Cd5ZnS2Se4 (P3m1)

The starting structure is that of CdSe (P6_3mc), with 1/3 of the Se replaced by S and 1/6 of the Cd replaced by Zn in one ordered arrangement.

VASP relaxed the cell in PBEsol, with PBE PAW potentials (S, Zn, Se, Cd), a 450 eV cutoff, Gaussian smearing of 0.02 eV. That geometry also served for the hybrid PBE0@PBE (GPAW). A copy was also relaxed with the machine-learned potential PET-OMat-S.

Computing times, on virtual CPUs of a shared server
Method | k-points | One run
PBEsol (VASP) | 7×7×1 | not given
r2SCAN+D3(BJ) (VASP) | 7×7×1 | not given
PBE0@PBE (GPAW) | 4×4×1 | 2.2 min on 4 CPUs
PET-OMat-S | n/a | under 1 s on 1 CPU
One run is the wall time to compute the 12-atom cell from scratch, at fixed geometry with those k-points, plus any analysis of its bands, orbitals and charges, which differs between methods.

The formation energy's elemental references include the S8 molecule.

Property | Method and value
Band gap (eV) | PBEsol gives 0.58, PBE0@PBE gives 2.26
Formation energy (eV/atom) | PBEsol gives −0.581, PET-OMat-S gives −0.632
Volume per atom (Å³) | PBEsol gives 26.09, PET-OMat-S gives 27.58
Bulk modulus (GPa) | PET-OMat-S gives 49
Harmonic-mean electron mass (m_e) | PBEsol gives 0.074
Harmonic-mean hole mass (m_e) | PBEsol gives 0.23

In PBEsol the gap is direct; the valence edge is mainly Se p; the conduction edge is mainly Cd s and Se s.

At 0 K, PET-OMat-S finds no imaginary vibration in a supercell of 48 atoms.

The crystal is trigonal (P3m1). Its primitive cell in extended XYZ format, in Å:
12
Lattice="4.1862 0 0 -2.0931 -3.6254 0 0 0 -20.627" pbc="T T T"
S 0 -2.417 -7.586
S 2.093 -1.208 -4.262
Zn 2.093 -1.208 -0.116
Se 0 -2.417 -14.693
Se 2.093 -1.208 -18.295
Se 2.093 -1.208 -11.088
Se 0 -2.417 -0.818
Cd 0 -2.417 -17.32
Cd 2.093 -1.208 -13.715
Cd 0 -2.417 -10.108
Cd 2.093 -1.208 -6.791
Cd 0 -2.417 -3.464

Zn has 4 Se at 2.45 to 2.52 Å.